Orthorhombic Ca2Pb4Te2Se3S from first principles

Ca2Pb4Te2Se3S was modelled from CaSn2Te3 (Immm) by replacing Sn by Pb, then making a 1 + 1 superlattice of Te and Se (010) planes, then replacing 33.3% of the Te by S in an ordered pattern.

Method
VASP relaxed the cell in HSE06, with PBE PAW potentials (S, Ca_sv, Se, Te_GW, Pb_d), a 450 eV cutoff, Gaussian smearing of 0.02 eV, 25% exact exchange screened at 0.2 1/Å, and energies, forces and stresses corrected to twice the k-points along each axis by r2SCAN's change. A copy was also relaxed with r2SCAN (VASP).

Computing times, on virtual CPUs of a shared Intel Xeon server
Method | k-points | One run
HSE06 (VASP) | 3×2×1 | 7 min on 2 CPUs
r2SCAN (VASP) | 6×4×2 | 5.6 min on 2 CPUs
r2SCAN-L (VASP) | 6×4×2 | 14 min on 1 CPU
LAK (VASP) | 6×4×2 | 8.5 min on 8 CPUs
N12-SX (VASP) | 4×3×1 | 4.6 min on 8 CPUs
One run is the wall time to compute the 12-atom cell from scratch, at fixed geometry with those k-points, plus any analysis of its bands, orbitals and charges, which differs between methods. Semilocal runs correct the energies, forces and stresses of HSE06 (VASP) for a coarse k-mesh, and a single run's time leaves them out.

Spin-orbit coupling is left out of the properties listed below, though the crystal holds Pb and Te. The formation energy's elemental references include the S8 molecule. Optical values are for the mean permittivity over polarisations, from direct transitions, broadened by 0.1 eV or more, and lack excitons, local fields and phonons. They have a k-mesh of their own (8×6×4), which can leave them a few per cent off. For HSE06 they come from its own bands, often on a coarser mesh. The onset of absorption is not the band gap. In tests on known crystals, it was typically 23% too low in PBEsol and 8% too low in r2SCAN, but 9% too high with the hybrid HSE06. The HSE06 k-mesh is coarse, which can put its gap about 0.1 eV off.

Structure
The crystal is orthorhombic (Pmmm). Its primitive cell in POSCAR format:
Ca2Pb4Te2Se3S
1.0
0 4.3584 0
0 0 6.2604
13.176 0 0
Ca Pb Se S Te
2 4 3 1 2
Direct
0 0 0
0.5 0.5 0.5
0 0 0.3314
0.5 0.5 0.8497
0 0 0.6686
0.5 0.5 0.1503
0.5 0 0.5
0.5 0 0.1567
0.5 0 0.8433
0 0.5 0
0 0.5 0.6697
0 0.5 0.3303

Properties
Property | HSE06 | r2SCAN
Band gap (eV) | 1.36 | 1.15
Formation energy (eV/atom) | −1.023 | −1.101
Volume per atom (Å³) | 29.96 | 30.10
Onset of strong absorption (10 per μm), in eV | 2.06 | 1.90

In HSE06 the gap is nearly direct in this ordered cell. LDA in the program GPAW disagrees on the band gap, giving 0.70 eV. PBEsol in the program VASP disagrees on the band gap, giving 0.70 eV.

Stability
At 0 K, the machine-learned potential PET-OMat-S finds no imaginary vibration in a supercell of 48 atoms. Its HSE06 energy of mixing from Ca2Pb4Te3Se3 and Ca2Pb4Se3S3 in the Pmmm structure is +4 meV/atom.